Trigonal NbAlN from first principles

NbAlN was built from TiMoN (P31m; itself made from Ta2N by substitution) by replacing Mo by Al, then replacing Ti by Nb.

VASP relaxed the cell in PBE, with PBE PAW potentials (N, Al, Nb_sv), a 520 eV cutoff, Gaussian smearing of 0.1 eV. A copy was also relaxed with the machine-learned potential MACE-MPA-0.

Computing times, on virtual CPUs of a shared server
Method | k-points | One run
PBE (VASP) | 7×7×7 | 2.3 min on 1 CPU
MACE-MPA-0 | n/a | under 1 s on 1 CPU
One run is the wall time to compute the 9-atom cell from scratch, at fixed geometry with those k-points, plus any analysis of its bands, orbitals and charges, which differs between methods.

A machine-learned potential finds that this structure, once disturbed, distorts and gains at least 25 meV per atom. The density of states is a broadened average over interpolated bands, and can be 20% or more from the value at the Fermi level itself.

Method | Formation energy (eV/atom) | Volume per atom (Å³) | Bulk modulus (GPa) | Density of states at E_F (states/eV per atom)
PBE | −0.548 | 12.44 | n/a | 0.51
MACE-MPA-0 | −0.648 | 12.17 | 228 | n/a

It has no band gap in PBE, and the states at the Fermi level are mainly Nb d.

At 0 K, MACE-MPA-0 finds no imaginary vibration in a supercell of 72 atoms.

The crystal is trigonal (P31m). Its primitive cell in POSCAR format:
NbAlN
1.0
5.1994 0 0
-2.5997 4.5028 0
0 0 4.7834
N Nb Al
3 3 3
Direct
0.6667 0.3333 0.469
0.3333 0.6667 0.469
0 0 0.0311
0.6671 0.6671 0.7589
0 0.3329 0.7589
0.3329 0 0.7589
0.3382 0.3382 0.2514
0 0.6618 0.2514
0.6618 0 0.2514